Relaxed structures: Cs2Cd2AsBi

One point defect at a time was put into Cs2Cd2AsBi: As vacancy; Cs interstitial. The perfect cell has 24 atoms. Its lattice was held, and the atoms relaxed.

A neutral As vacancy in Cs2Cd2AsBi (P4mm), 24-atom cell, relaxed in r2SCAN:
{"group": "I4mm", "cell": {"a": 9.747, "c": 17.926}, "sites": [["As", "2a", 0, 0, 0.167], ["As", "4b", 0, 0.5, 0.172], ["Bi", "8c", 0.2482, 0.2482, 0.4893], ["Cd", "8d", 0, 0.2364, 0.5921], ["Cd", "8d", 0, 0.2564, 0.0857], ["Cs", "2a", 0, 0, 0.4036], ["Cs", "2a", 0, 0, 0.9109], ["Cs", "4b", 0, 0.5, 0.4034], ["Cs", "8c", 0.24, 0.24, 0.2508]]}

A neutral As vacancy in Cs2Cd2AsBi (P4mm), 24-atom cell, relaxed in PBEsol:
{"group": "I4mm", "cell": {"a": 9.597, "c": 17.664}, "sites": [["As", "2a", 0, 0, 0.1682], ["As", "4b", 0, 0.5, 0.1733], ["Bi", "8c", 0.2481, 0.2481, 0.4879], ["Cd", "8d", 0, 0.2362, 0.5922], ["Cd", "8d", 0, 0.2564, 0.0859], ["Cs", "2a", 0, 0, 0.4045], ["Cs", "2a", 0, 0, 0.9126], ["Cs", "4b", 0, 0.5, 0.4037], ["Cs", "8c", 0.24, 0.24, 0.2503]]}

A neutral Cs interstitial in Cs2Cd2AsBi (P4mm), 24-atom cell, relaxed in r2SCAN:
25
Lattice="0 9.7467 0 -9.7467 0 0 4.8733 4.8733 8.9632" pbc="T T T"
Cs -4.799 4.873 0.048
Cs -0.074 4.873 0.048
Cs -7.31 9.747 1.27
Cs -2.437 2.491 2.708
Cs -2.437 7.255 2.708
Cs -7.31 2.799 3.159
Cs -7.31 6.948 3.159
Bi -4.816 9.747 4.162
Bi -0.058 9.747 4.162
Bi -4.695 4.873 4.458
Bi -0.178 4.873 4.458
Cd 2.437 4.873 5.917
Cd 2.437 9.747 5.887
Cd -4.762 7.399 6.068
Cd -0.111 7.399 6.068
Cd -2.437 9.747 6.076
Cd -4.762 12.094 6.068
Cd -0.111 12.094 6.068
Cd -2.437 4.873 6.364
As 2.437 7.414 7.38
As 2.437 12.08 7.38
As -2.437 7.38 7.727
As -2.437 12.113 7.727
Cs 0.543 4.873 8.718
Cs 4.331 4.873 8.718

A neutral Cs interstitial in Cs2Cd2AsBi (P4mm), 24-atom cell, relaxed in PBEsol:
25
Lattice="0 9.5966 0 -9.5966 0 0 4.7983 4.7983 8.8322" pbc="T T T"
Cs -4.721 4.798 0.044
Cs -0.077 4.798 0.044
Cs -7.197 9.597 1.255
Cs -2.399 2.446 2.664
Cs -2.399 7.151 2.664
Cs -7.197 2.749 3.122
Cs -7.197 6.848 3.122
Bi -4.737 9.597 4.069
Bi -0.061 9.597 4.069
Bi -4.611 4.798 4.364
Bi -0.187 4.798 4.364
Cd 2.399 4.798 5.83
Cd 2.399 9.597 5.788
Cd -4.68 7.288 5.98
Cd -0.119 7.288 5.98
Cd -2.399 9.597 5.992
Cd -4.68 11.905 5.98
Cd -0.119 11.905 5.98
Cd -2.399 4.798 6.295
As 2.399 7.296 7.288
As 2.399 11.897 7.288
As -2.399 7.273 7.648
As -2.399 11.92 7.648
Cs 0.533 4.798 8.59
Cs 4.266 4.798 8.59
